Relaxed structures: Al3PAs2

Films of Al3PAs2 with (11-20) faces were cut to different thicknesses. Each has the bulk's composition, and bare surfaces. Indices refer to the conventional cell of the ordered crystal (P3m1). On the cubic axes of the simpler crystal in which P and As aren't told apart, (11-20) is of the type {110}. The in-plane lattice was held at the bulk's, and all atoms relaxed.

The (11-20) surface of Al3PAs2 (P3m1), 10.0 Å film, relaxed in PBE:
30
Lattice="9.7926 0 0 0 6.924 0 0 0 20.9978" pbc="T T F"
As 6.604 1.094 6.218
As 3.25 5.71 6.226
P 0.028 3.454 6.445
Al 4.271 0.884 6.934
Al 7.563 3.205 6.964
Al 0.96 5.519 7.052
Al 7.327 0.127 8.395
Al 3.981 4.739 8.396
P 9.719 0.11 8.538
Al 0.688 2.406 8.475
As 3.173 2.404 8.485
As 6.46 4.736 8.489
Al 4.032 1.243 10.499
As 6.521 1.218 10.499
P 9.746 3.532 10.499
Al 7.339 3.561 10.499
As 3.178 5.831 10.499
Al 0.68 5.851 10.499
P 9.719 0.11 12.46
Al 0.688 2.406 12.523
As 3.173 2.404 12.512
As 6.46 4.736 12.509
Al 7.327 0.127 12.603
Al 3.981 4.739 12.602
Al 0.96 5.519 13.946
Al 7.563 3.205 14.034
Al 4.271 0.884 14.064
P 0.028 3.454 14.553
As 6.604 1.094 14.779
As 3.25 5.71 14.772
